Relaxed structures: ZnSnAsSb

One point defect at a time was put into ZnSnAsSb: As vacancy; As-on-Sn antisite; Sb vacancy. The perfect cell has 28 atoms. Its lattice was held, and the atoms relaxed.

A neutral As vacancy in ZnSnAsSb (R3m), 28-atom cell, relaxed in PBEsol:
{"group": "R3", "cell": {"a": 11.266, "c": 21.186}, "sites": [["As", "9b", 0.0432, 0.2287, 0.9402], ["As", "9b", 0.1375, 0.7029, 0.2747], ["Sb", "3a", 0, 0, 0.753], ["Sb", "9b", 0.048, 0.2365, 0.4237], ["Sb", "9b", 0.1676, 0.7107, 0.7618], ["Sn", "3a", 0, 0, 0.1868], ["Sn", "9b", 0.0524, 0.2403, 0.8168], ["Sn", "9b", 0.1352, 0.716, 0.1512], ["Zn", "3a", 0, 0, 0.6246], ["Zn", "9b", 0.0355, 0.4295, 0.9677], ["Zn", "9b", 0.143, 0.7099, 0.6329]]}

A neutral As-on-Sn antisite in ZnSnAsSb (R3m), 28-atom cell, relaxed in PBEsol:
{"group": "R3", "cell": {"a": 11.266, "c": 21.186}, "sites": [["As", "3a", 0, 0, 0.0126], ["As", "3a", 0, 0, 0.131], ["As", "9b", 0.0478, 0.2391, 0.8022], ["As", "9b", 0.1419, 0.7135, 0.1377], ["Sb", "3a", 0, 0, 0.6159], ["Sb", "9b", 0.0514, 0.2376, 0.2821], ["Sb", "9b", 0.1492, 0.7105, 0.6167], ["Sn", "9b", 0.0492, 0.2409, 0.6793], ["Sn", "9b", 0.1445, 0.7184, 0.0146], ["Zn", "3a", 0, 0, 0.4861], ["Zn", "9b", 0.0479, 0.2372, 0.1513], ["Zn", "9b", 0.1443, 0.7137, 0.4843]]}

A neutral Sb vacancy in ZnSnAsSb (R3m), 28-atom cell, relaxed in PBEsol:
{"group": "R3", "cell": {"a": 11.266, "c": 21.186}, "sites": [["As", "3a", 0, 0, 0.7081], ["As", "9b", 0.048, 0.236, 0.3742], ["As", "9b", 0.1424, 0.7137, 0.7051], ["Sb", "9b", 0.0572, 0.2535, 0.8543], ["Sb", "9b", 0.1466, 0.7312, 0.1906], ["Sn", "3a", 0, 0, 0.5854], ["Sn", "9b", 0.0357, 0.1896, 0.2523], ["Sn", "9b", 0.146, 0.721, 0.582], ["Zn", "3a", 0, 0, 0.0423], ["Zn", "9b", 0.0478, 0.2398, 0.7223], ["Zn", "9b", 0.1442, 0.7148, 0.0615]]}
